Relaxed structures: MgPbO2

Sheets with different numbers of (001) layers were taken from layered MgPbO2, stacked as in the bulk. Indices refer to the conventional cell of the ordered crystal (P4mm). Each sheet stands free in vacuum, and its atoms and in-plane lattice relaxed.

A sheet of MgPbO2 (P4mm), 1 layer, relaxed in PBE+D3(BJ) (VASP):
4
Lattice="3.9734 0 0 0 3.9734 0 0 0 14.5532" pbc="T T F"
Pb 0 0 6.504
O 1.987 0 7.723
O 0 1.987 7.723
Mg 1.987 1.987 8.076

A sheet of MgPbO2 (P4mm), 2 layers, relaxed in PBE+D3(BJ) (VASP):
8
Lattice="3.9745 0 0 0 3.9745 0 0 0 18.7519" pbc="T T F"
Pb 0 0 6.375
O 1.987 0 7.592
O 0 1.987 7.592
Mg 1.987 1.987 7.958
Pb 0 0 10.828
O 1.987 0 12.05
O 0 1.987 12.05
Mg 1.987 1.987 12.405

A sheet of MgPbO2 (P4mm), 4 layers, relaxed in PBE+D3(BJ) (VASP):
16
Lattice="3.9762 0 0 0 3.9762 0 0 0 27.1493" pbc="T T F"
Pb 0 0 6.198
O 1.988 0 7.414
O 0 1.988 7.414
Mg 1.988 1.988 7.78
Pb 0 0 10.605
O 1.988 0 11.825
O 0 1.988 11.825
Mg 1.988 1.988 12.194
Pb 0 0 14.99
O 1.988 0 16.209
O 0 1.988 16.209
Mg 1.988 1.988 16.578
Pb 0 0 19.404
O 1.988 0 20.626
O 0 1.988 20.626
Mg 1.988 1.988 20.981
